Relaxed structures: SnSi3CGe3

A uniaxial stress strained SnSi3CGe3 along [100]. Positive strain is tensile. Indices refer to the conventional cell of the ordered crystal (Cm). The atoms and the rest of the lattice relaxed, so that the only stress is the imposed one.

SnSi3CGe3 (Cm), relaxed in PBEsol (VASP):
{"group": "Cm", "cell": {"a": 7.662, "b": 7.599, "c": 6.485, "beta": 125.22}, "sites": [["C", "2a", 0.3458, 0.5, 0.2326], ["Ge", "2a", 0.3854, 0, 0.2371], ["Ge", "4b", 0.3863, 0.2707, 0.7652], ["Si", "2a", 0.2701, 0.5, 0.4671], ["Si", "4b", 0.2604, 0.2905, 0.0245], ["Sn", "2a", 0.2053, 0, 0.4837]]}

SnSi3CGe3 (Cm), -1% uniaxial strain along [100], relaxed in PBEsol (VASP):
{"group": "Cm", "cell": {"a": 7.586, "b": 7.6, "c": 6.483, "beta": 124.84}, "sites": [["C", "2a", 0.3457, 0.5, 0.2325], ["Ge", "2a", 0.3846, 0, 0.236], ["Ge", "4b", 0.386, 0.2709, 0.7644], ["Si", "2a", 0.27, 0.5, 0.4675], ["Si", "4b", 0.2608, 0.2907, 0.0251], ["Sn", "2a", 0.2061, 0, 0.485]]}

SnSi3CGe3 (Cm), +1% uniaxial strain along [100], relaxed in PBEsol (VASP):
{"group": "Cm", "cell": {"a": 7.739, "b": 7.597, "c": 6.487, "beta": 125.6}, "sites": [["C", "2a", 0.3459, 0.5, 0.2328], ["Ge", "2a", 0.3863, 0, 0.2382], ["Ge", "4b", 0.3865, 0.2705, 0.766], ["Si", "2a", 0.2702, 0.5, 0.4667], ["Si", "4b", 0.2601, 0.2903, 0.024], ["Sn", "2a", 0.2045, 0, 0.4824]]}

SnSi3CGe3 (Cm), +2% uniaxial strain along [100], relaxed in PBEsol (VASP):
{"group": "Cm", "cell": {"a": 7.816, "b": 7.593, "c": 6.489, "beta": 125.99}, "sites": [["C", "2a", 0.1539, 0, 0.7668], ["Ge", "2a", 0.1131, 0.5, 0.7608], ["Ge", "4b", 0.1131, 0.2295, 0.233], ["Si", "2a", 0.23, 0, 0.5342], ["Si", "4b", 0.2402, 0.2099, 0.9766], ["Sn", "2a", 0.2963, 0.5, 0.519]]}

SnSi3CGe3 (Cm), +2% uniaxial strain along [100], other dimensions held, relaxed in PBEsol (VASP):
{"group": "Cm", "cell": {"a": 7.816, "b": 7.599, "c": 6.529, "beta": 125.75}, "sites": [["C", "2a", 0.154, 0, 0.7669], ["Ge", "2a", 0.113, 0.5, 0.7607], ["Ge", "4b", 0.1134, 0.2296, 0.2334], ["Si", "2a", 0.2296, 0, 0.5338], ["Si", "4b", 0.2402, 0.2098, 0.9765], ["Sn", "2a", 0.2961, 0.5, 0.5188]]}
